Relaxed structures: In2AsSb

In In2AsSb, one In atom in 14 (next to 3 As and 1 Sb) was replaced by Zn, Ga or Sn. All runs used one cell of 28 atoms, in which the atoms and the lattice relaxed.

Zn substituting for In (next to 3 As and 1 Sb) in In2AsSb (R3m), 1 in 14, relaxed in PBEsol (VASP):
{"group": "R3", "cell": {"a": 11.665, "c": 21.932}, "sites": [["As", "3a", 0, 0, 0.0171], ["As", "9b", 0.0443, 0.2245, 0.6819], ["As", "9b", 0.1434, 0.7145, 0.0174], ["In", "3a", 0, 0, 0.1367], ["In", "9b", 0.0466, 0.2371, 0.8011], ["In", "9b", 0.0487, 0.2425, 0.3146], ["In", "9b", 0.1435, 0.7194, 0.6488], ["In", "9b", 0.147, 0.7117, 0.1372], ["Sb", "3a", 0, 0, 0.5278], ["Sb", "9b", 0.0484, 0.2398, 0.1856], ["Sb", "9b", 0.1423, 0.7134, 0.5197], ["Zn", "3a", 0, 0, 0.6492]]}

Ga substituting for In (next to 3 As and 1 Sb) in In2AsSb (R3m), 1 in 14, relaxed in PBEsol (VASP):
{"group": "R3", "cell": {"a": 11.749, "c": 21.811}, "sites": [["As", "3a", 0, 0, 0.5545], ["As", "9b", 0.0497, 0.8124, 0.22], ["As", "9b", 0.1523, 0.441, 0.5558], ["Ga", "3a", 0, 0, 0.9236], ["In", "3a", 0, 0, 0.434], ["In", "9b", 0.0473, 0.8119, 0.0991], ["In", "9b", 0.0494, 0.808, 0.5898], ["In", "9b", 0.1428, 0.4251, 0.9247], ["In", "9b", 0.1447, 0.432, 0.4348], ["Sb", "3a", 0, 0, 0.0464], ["Sb", "9b", 0.0469, 0.8084, 0.7189], ["Sb", "9b", 0.1408, 0.4282, 0.054]]}

Sn substituting for In (next to 3 As and 1 Sb) in In2AsSb (R3m), 1 in 14, relaxed in PBEsol (VASP):
{"group": "R3", "cell": {"a": 11.873, "c": 21.811}, "sites": [["As", "3a", 0, 0, 0.8402], ["As", "9b", 0.0471, 0.81, 0.5063], ["As", "9b", 0.1405, 0.425, 0.8405], ["In", "3a", 0, 0, 0.7195], ["In", "9b", 0.0445, 0.8083, 0.8758], ["In", "9b", 0.0483, 0.8081, 0.3853], ["In", "9b", 0.1434, 0.4291, 0.7191], ["In", "9b", 0.1443, 0.4306, 0.2094], ["Sb", "3a", 0, 0, 0.3395], ["Sb", "9b", 0.0476, 0.8098, 0.0054], ["Sb", "9b", 0.1425, 0.4294, 0.339], ["Sn", "3a", 0, 0, 0.2083]]}
